Relaxed structures: BaPdAlSi2

In BaPdAlSi2, one Ba atom in 5 was replaced by K, Rb or La. All runs used one cell of 25 atoms, in which the atoms and the lattice relaxed.

K substituting for Ba in BaPdAlSi2 (I-4m2), 1 in 5, relaxed in r2SCAN (VASP):
{"group": "I-4", "cell": {"a": 9.63, "c": 10.748}, "sites": [["Al", "2c", 0, 0.5, 0.25], ["Al", "8g", 0.0964, 0.8043, 0.7511], ["Ba", "8g", 0.1013, 0.3023, 0.5003], ["K", "2a", 0, 0, 0], ["Pd", "2d", 0, 0.5, 0.75], ["Pd", "8g", 0.0956, 0.8034, 0.2503], ["Si", "4e", 0, 0, 0.3824], ["Si", "8g", 0.101, 0.2991, 0.1215], ["Si", "8g", 0.103, 0.299, 0.8777]]}

K substituting for Ba in BaPdAlSi2 (I-4m2), 1 in 5, relaxed in PBEsol (VASP):
{"group": "I-4", "cell": {"a": 9.533, "c": 10.653}, "sites": [["Al", "2c", 0, 0.5, 0.25], ["Al", "8g", 0.0973, 0.8032, 0.751], ["Ba", "8g", 0.1009, 0.3016, 0.5002], ["K", "2a", 0, 0, 0], ["Pd", "2d", 0, 0.5, 0.75], ["Pd", "8g", 0.0971, 0.802, 0.2502], ["Si", "4e", 0, 0, 0.3829], ["Si", "8g", 0.1005, 0.2994, 0.1197], ["Si", "8g", 0.1024, 0.2993, 0.8796]]}

Rb substituting for Ba in BaPdAlSi2 (I-4m2), 1 in 5, relaxed in r2SCAN (VASP):
{"group": "I-4", "cell": {"a": 9.655, "c": 10.805}, "sites": [["Al", "2c", 0, 0.5, 0.25], ["Al", "8g", 0.0969, 0.8036, 0.7504], ["Ba", "8g", 0.1017, 0.3022, 0.5002], ["Pd", "2d", 0, 0.5, 0.75], ["Pd", "8g", 0.0962, 0.802, 0.2517], ["Rb", "2a", 0, 0, 0], ["Si", "4e", 0, 0, 0.3818], ["Si", "8g", 0.1016, 0.3004, 0.1228], ["Si", "8g", 0.1028, 0.3004, 0.8762]]}

Rb substituting for Ba in BaPdAlSi2 (I-4m2), 1 in 5, relaxed in PBEsol (VASP):
{"group": "I-4", "cell": {"a": 9.563, "c": 10.679}, "sites": [["Al", "2c", 0, 0.5, 0.25], ["Al", "8g", 0.0979, 0.8026, 0.7507], ["Ba", "8g", 0.1012, 0.3013, 0.5002], ["Pd", "2d", 0, 0.5, 0.75], ["Pd", "8g", 0.0977, 0.8007, 0.2512], ["Rb", "2a", 0, 0, 0], ["Si", "4e", 0, 0, 0.3822], ["Si", "8g", 0.1008, 0.3004, 0.1203], ["Si", "8g", 0.1022, 0.3004, 0.8787]]}

La substituting for Ba in BaPdAlSi2 (I-4m2), 1 in 5, relaxed in r2SCAN (VASP):
{"group": "I-4", "cell": {"a": 9.622, "c": 10.648}, "sites": [["Al", "2c", 0, 0.5, 0.25], ["Al", "8g", 0.0995, 0.8001, 0.7502], ["Ba", "8g", 0.099, 0.3, 0.4997], ["La", "2a", 0, 0, 0], ["Pd", "2d", 0, 0.5, 0.75], ["Pd", "8g", 0.1002, 0.8033, 0.2472], ["Si", "4e", 0, 0, 0.3794], ["Si", "8g", 0.0989, 0.2973, 0.8814], ["Si", "8g", 0.0991, 0.2969, 0.12]]}

La substituting for Ba in BaPdAlSi2 (I-4m2), 1 in 5, relaxed in PBEsol (VASP):
{"group": "I-4", "cell": {"a": 9.513, "c": 10.583}, "sites": [["Al", "2c", 0, 0.5, 0.25], ["Al", "8g", 0.0997, 0.7997, 0.7499], ["Ba", "8g", 0.0991, 0.3001, 0.4998], ["La", "2a", 0, 0, 0], ["Pd", "2d", 0, 0.5, 0.75], ["Pd", "8g", 0.1005, 0.8025, 0.2476], ["Si", "4e", 0, 0, 0.3806], ["Si", "8g", 0.0988, 0.2975, 0.8826], ["Si", "8g", 0.0992, 0.2972, 0.1189]]}
